Relaxed structures: KOsOCl4

In a sheet of KOsOCl4, one K atom in 4 was replaced by Ca, Rb or Cs. All runs used one cell of 28 atoms, in which the atoms and the in-plane lattice relaxed.

A sheet of KOsOCl4, spin-polarized, relaxed in r2SCAN:
28
Lattice="7.3818 7.2808 0 -7.3818 7.2808 0 0 0 16.4247" pbc="T T F"
Cl -1.845 1.98 6.552
Cl 1.845 1.98 6.552
Cl -1.845 5.301 6.552
Cl 1.845 5.301 6.552
Cl -1.845 9.261 6.552
Cl 1.845 9.261 6.552
Cl -1.845 12.582 6.552
Cl 1.845 12.582 6.552
K 0 0 8.212
O -3.691 3.64 8.212
Os -1.845 3.64 8.212
O 0 3.64 8.212
Os 1.845 3.64 8.212
O 3.691 3.64 8.212
K -3.691 7.281 8.212
K 0 7.281 8.212
K 3.691 7.281 8.212
Os -1.845 10.921 8.212
O 0 10.921 8.212
Os 1.845 10.921 8.212
Cl -1.845 1.98 9.873
Cl 1.845 1.98 9.873
Cl -1.845 5.301 9.873
Cl 1.845 5.301 9.873
Cl -1.845 9.261 9.873
Cl 1.845 9.261 9.873
Cl -1.845 12.582 9.873
Cl 1.845 12.582 9.873

A sheet of KOsOCl4, spin-polarized, relaxed in PBEsol:
28
Lattice="7.3679 7.2138 0 -7.3679 7.2138 0 0 0 16.4247" pbc="T T F"
Cl -1.842 1.954 6.56
Cl 1.842 1.954 6.56
Cl -1.842 5.26 6.56
Cl 1.842 5.26 6.56
Cl -1.842 9.168 6.56
Cl 1.842 9.168 6.56
Cl -1.842 12.474 6.56
Cl 1.842 12.474 6.56
K 0 0 8.212
O -3.684 3.607 8.212
Os -1.842 3.607 8.212
O 0 3.607 8.212
Os 1.842 3.607 8.212
O 3.684 3.607 8.212
K -3.684 7.214 8.212
K 0 7.214 8.212
K 3.684 7.214 8.212
Os -1.842 10.821 8.212
O 0 10.821 8.212
Os 1.842 10.821 8.212
Cl -1.842 1.954 9.865
Cl 1.842 1.954 9.865
Cl -1.842 5.26 9.865
Cl 1.842 5.26 9.865
Cl -1.842 9.168 9.865
Cl 1.842 9.168 9.865
Cl -1.842 12.474 9.865
Cl 1.842 12.474 9.865

Ca substituting for K in a sheet of KOsOCl4, 1 in 4, spin-polarized, relaxed in r2SCAN:
28
Lattice="7.37 7.0401 0 -7.37 7.0401 0 0 0 16.4247" pbc="T T F"
Cl -1.845 5.112 6.519
Cl 1.845 5.112 6.519
Cl -1.845 8.968 6.519
Cl 1.845 8.968 6.519
Cl -1.756 1.743 6.595
Cl 1.756 1.743 6.595
Cl -1.756 12.337 6.595
Cl 1.756 12.337 6.595
Ca 0 0 8.212
O -3.685 3.52 8.212
Os -1.839 3.494 8.212
O 0 3.502 8.212
Os 1.839 3.494 8.212
O 3.685 3.52 8.212
K -3.586 7.04 8.212
K 0 7.04 8.212
K 3.586 7.04 8.212
Os -1.839 10.587 8.212
O 0 10.578 8.212
Os 1.839 10.587 8.212
Cl -1.756 1.743 9.829
Cl 1.756 1.743 9.829
Cl -1.756 12.337 9.829
Cl 1.756 12.337 9.829
Cl -1.845 5.112 9.906
Cl 1.845 5.112 9.906
Cl -1.845 8.968 9.906
Cl 1.845 8.968 9.906

Ca substituting for K in a sheet of KOsOCl4, 1 in 4, spin-polarized, relaxed in PBEsol:
28
Lattice="7.3606 6.9569 0 -7.3606 6.9569 0 0 0 16.4247" pbc="T T F"
Cl -1.846 5.065 6.527
Cl 1.846 5.065 6.527
Cl -1.846 8.848 6.527
Cl 1.846 8.848 6.527
Cl -1.745 1.714 6.606
Cl 1.745 1.714 6.606
Cl -1.745 12.2 6.606
Cl 1.745 12.2 6.606
Ca 0 0 8.212
O -3.68 3.478 8.212
Os -1.837 3.454 8.212
O 0 3.467 8.212
Os 1.837 3.454 8.212
O 3.68 3.478 8.212
K -3.592 6.957 8.212
K 0 6.957 8.212
K 3.592 6.957 8.212
O 0 10.447 8.212
Os -1.837 10.46 8.212
Os 1.837 10.46 8.212
Cl -1.745 1.714 9.818
Cl 1.745 1.714 9.818
Cl -1.745 12.2 9.818
Cl 1.745 12.2 9.818
Cl -1.846 5.065 9.898
Cl 1.846 5.065 9.898
Cl -1.846 8.848 9.898
Cl 1.846 8.848 9.898

Rb substituting for K in a sheet of KOsOCl4, 1 in 4, spin-polarized, relaxed in r2SCAN:
28
Lattice="7.385 7.3777 0 -7.385 7.3777 0 0 0 16.4247" pbc="T T F"
Cl -1.866 2.062 6.539
Cl 1.866 2.062 6.539
Cl -1.866 12.693 6.539
Cl 1.866 12.693 6.539
Cl -1.848 5.379 6.56
Cl 1.848 5.379 6.56
Cl -1.848 9.377 6.56
Cl 1.848 9.377 6.56
Rb 0 0 8.212
O -3.693 3.689 8.212
Os -1.848 3.709 8.212
O 0 3.706 8.212
Os 1.848 3.709 8.212
O 3.693 3.689 8.212
K -3.704 7.378 8.212
K 0 7.378 8.212
K 3.704 7.378 8.212
Os -1.848 11.047 8.212
O 0 11.049 8.212
Os 1.848 11.047 8.212
Cl -1.866 2.062 9.886
Cl 1.866 2.062 9.886
Cl -1.848 5.379 9.865
Cl 1.848 5.379 9.865
Cl -1.848 9.377 9.865
Cl 1.848 9.377 9.865
Cl -1.866 12.693 9.886
Cl 1.866 12.693 9.886

Rb substituting for K in a sheet of KOsOCl4, 1 in 4, spin-polarized, relaxed in PBEsol:
28
Lattice="7.371 7.3027 0 -7.371 7.3027 0 0 0 16.4247" pbc="T T F"
Cl -1.863 2.028 6.548
Cl 1.863 2.028 6.548
Cl -1.863 12.577 6.548
Cl 1.863 12.577 6.548
Cl -1.844 5.33 6.567
Cl 1.844 5.33 6.567
Cl -1.844 9.276 6.567
Cl 1.844 9.276 6.567
Rb 0 0 8.212
O -3.685 3.651 8.212
Os -1.844 3.668 8.212
O 0 3.665 8.212
Os 1.844 3.668 8.212
O 3.685 3.651 8.212
K -3.693 7.303 8.212
K 0 7.303 8.212
K 3.693 7.303 8.212
Os -1.844 10.937 8.212
O 0 10.94 8.212
Os 1.844 10.937 8.212
Cl -1.863 2.028 9.877
Cl 1.863 2.028 9.877
Cl -1.844 5.33 9.858
Cl 1.844 5.33 9.858
Cl -1.844 9.276 9.858
Cl 1.844 9.276 9.858
Cl -1.863 12.577 9.877
Cl 1.863 12.577 9.877

Cs substituting for K in a sheet of KOsOCl4, 1 in 4, spin-polarized, relaxed in r2SCAN:
28
Lattice="7.3877 7.5248 0 -7.3877 7.5248 0 0 0 16.4247" pbc="T T F"
Cl -1.883 2.189 6.523
Cl 1.883 2.189 6.523
Cl -1.883 12.861 6.523
Cl 1.883 12.861 6.523
Cl -1.856 5.5 6.571
Cl 1.856 5.5 6.571
Cl -1.856 9.55 6.571
Cl 1.856 9.55 6.571
Cs 0 0 8.212
O -3.694 3.762 8.212
Os -1.851 3.816 8.212
O 0 3.816 8.212
Os 1.851 3.816 8.212
O 3.694 3.762 8.212
K -3.715 7.525 8.212
K 0 7.525 8.212
K 3.715 7.525 8.212
Os -1.851 11.233 8.212
O 0 11.233 8.212
Os 1.851 11.233 8.212
Cl -1.883 2.189 9.902
Cl 1.883 2.189 9.902
Cl -1.856 5.5 9.854
Cl 1.856 5.5 9.854
Cl -1.856 9.55 9.854
Cl 1.856 9.55 9.854
Cl -1.883 12.861 9.902
Cl 1.883 12.861 9.902

Cs substituting for K in a sheet of KOsOCl4, 1 in 4, spin-polarized, relaxed in PBEsol:
28
Lattice="7.3738 7.433 0 -7.3738 7.433 0 0 0 16.4247" pbc="T T F"
Cl -1.881 2.138 6.534
Cl 1.881 2.138 6.534
Cl -1.881 12.728 6.534
Cl 1.881 12.728 6.534
Cl -1.851 5.435 6.577
Cl 1.851 5.435 6.577
Cl -1.851 9.431 6.577
Cl 1.851 9.431 6.577
Cs 0 0 8.212
O -3.687 3.716 8.212
O 3.687 3.716 8.212
Os -1.847 3.762 8.212
O 0 3.759 8.212
Os 1.847 3.762 8.212
K -3.7 7.433 8.212
K 0 7.433 8.212
K 3.7 7.433 8.212
Os -1.847 11.104 8.212
O 0 11.107 8.212
Os 1.847 11.104 8.212
Cl -1.851 5.435 9.848
Cl 1.851 5.435 9.848
Cl -1.851 9.431 9.848
Cl 1.851 9.431 9.848
Cl -1.881 2.138 9.89
Cl 1.881 2.138 9.89
Cl -1.881 12.728 9.89
Cl 1.881 12.728 9.89
